Relaxed structures: Sn7Ge5Si4

One point defect at a time was put into Sn7Ge5Si4: Si vacancy (next to 1 Si and 3 Sn); Sn-on-Ge antisite (next to 1 Ge and 3 Sn). The perfect cell has 32 atoms. Its lattice was held, and the atoms relaxed.

Sn7Ge5Si4 (P1), relaxed in PBEsol:
32
Lattice="0.0018 8.5006 -0.0001 -0.6604 4.25 7.2718 13.9025 -2.1221 -0.0277" pbc="T T T"
Sn 2.64 -0.001 0.32
Sn 2.641 4.249 0.32
Ge 5.258 0.002 0.641
Ge 5.259 4.252 0.641
Ge 12.526 0.002 1.186
Ge 12.527 4.252 1.186
Sn 1.25 2.123 1.348
Sn 1.251 6.374 1.348
Ge 9.291 2.127 2.199
Ge 9.292 6.377 2.199
Ge 11.778 2.127 2.319
Ge 11.779 6.377 2.319
Si 5.996 4.252 2.989
Si 5.997 8.502 2.989
Si 8.382 4.252 3.178
Si 8.383 8.502 3.178
Sn 2.582 2.127 3.747
Sn 2.582 6.377 3.747
Si 5.161 2.127 3.942
Si 5.162 6.377 3.942
Ge 12.621 2.128 4.648
Ge 12.622 6.379 4.648
Sn 1.342 4.252 4.942
Sn 1.343 8.502 4.942
Si 8.996 4.252 5.488
Si 8.997 8.502 5.488
Sn 11.566 4.254 5.8
Sn 11.567 8.504 5.8
Sn 5.447 6.377 6.57
Sn 5.448 10.627 6.57
Sn 8.224 6.377 6.804
Sn 8.225 10.627 6.804

A neutral Si vacancy (next to 1 Si and 3 Sn) in Sn7Ge5Si4 (P1), 32-atom cell, relaxed in PBEsol:
31
Lattice="0.0018 8.5006 -0.0001 -0.6604 4.25 7.2718 13.9025 -2.1221 -0.0277" pbc="T T T"
Sn 2.677 -0.015 0.34
Sn 2.843 4.25 0.324
Ge 5.311 0.007 0.627
Ge 5.53 4.252 0.626
Ge 12.44 0.008 1.025
Sn 1.206 2.168 1.225
Ge 12.538 4.242 1.185
Sn 1.299 6.32 1.387
Ge 9.326 2.141 2.201
Ge 9.328 6.362 2.195
Ge 11.803 2.095 2.322
Ge 11.821 6.407 2.324
Si 6.141 4.244 3.047
Si 6.025 8.511 2.986
Si 8.429 8.505 3.187
Si 8.57 4.248 3.29
Sn 2.46 2.137 3.739
Sn 2.62 6.375 3.842
Si 5.125 2.136 3.925
Si 5.226 6.37 3.946
Ge 12.386 2.307 4.724
Ge 12.399 6.192 4.733
Sn 1.15 4.299 4.965
Sn 1.173 8.464 4.976
Si 9.019 8.506 5.506
Sn 10.471 4.253 5.718
Sn 11.592 8.502 5.777
Sn 5.629 10.692 6.532
Sn 5.666 6.315 6.553
Sn 8.483 6.271 6.772
Sn 8.453 10.741 6.761

A neutral Sn-on-Ge antisite (next to 1 Ge and 3 Sn) in Sn7Ge5Si4 (P1), 32-atom cell, relaxed in PBEsol:
32
Lattice="0.0018 8.5006 -0.0001 -0.6604 4.25 7.2718 13.9025 -2.1221 -0.0277" pbc="T T T"
Sn 2.611 4.332 0.343
Sn 2.649 8.309 0.411
Ge 5.229 4.259 0.648
Ge 5.257 -0.003 0.689
Sn 1.225 2.077 1.096
Ge 12.495 0.023 1.199
Ge 12.487 4.255 1.187
Sn 1.179 6.307 1.598
Ge 9.261 2.129 2.198
Ge 9.267 6.383 2.195
Ge 11.734 2.143 2.277
Ge 11.748 6.385 2.313
Si 5.974 4.246 2.991
Si 6.029 8.505 3.013
Si 8.357 4.259 3.174
Si 8.396 8.505 3.194
Sn 2.618 2.129 3.49
Si 5.163 2.109 3.935
Si 5.171 6.392 3.942
Sn 2.592 6.49 3.954
Ge 12.593 6.386 4.641
Sn 12.728 2.15 4.693
Sn 1.585 4.173 4.989
Sn 1.307 8.704 4.96
Si 8.943 4.27 5.491
Si 8.962 8.494 5.513
Sn 11.498 4.333 5.848
Sn 11.518 8.452 5.836
Sn 5.379 6.374 6.578
Sn 5.411 10.634 6.571
Sn 8.146 6.379 6.817
Sn 8.191 10.635 6.801
